Relaxed structures: Hf3NbC4

Hydrostatic pressure was applied to Hf3NbC4. The atoms and the lattice relaxed at each pressure.

Hf3NbC4 (Pm-3m), at 4 GPa, relaxed in PBE (VASP):
{"group": "Pm-3m", "cell": {"a": 4.578}, "sites": [["C", "1b", 0.5, 0.5, 0.5], ["C", "3d", 0, 0, 0.5], ["Hf", "3c", 0, 0.5, 0.5], ["Nb", "1a", 0, 0, 0]]}

Hf3NbC4 (Pm-3m), at 8 GPa, relaxed in PBE (VASP):
{"group": "Pm-3m", "cell": {"a": 4.557}, "sites": [["C", "1b", 0.5, 0.5, 0.5], ["C", "3d", 0, 0, 0.5], ["Hf", "3c", 0, 0.5, 0.5], ["Nb", "1a", 0, 0, 0]]}

Hf3NbC4 (Pm-3m), at 16 GPa, relaxed in PBE (VASP):
{"group": "Pm-3m", "cell": {"a": 4.517}, "sites": [["C", "1b", 0.5, 0.5, 0.5], ["C", "3d", 0, 0, 0.5], ["Hf", "3c", 0, 0.5, 0.5], ["Nb", "1a", 0, 0, 0]]}
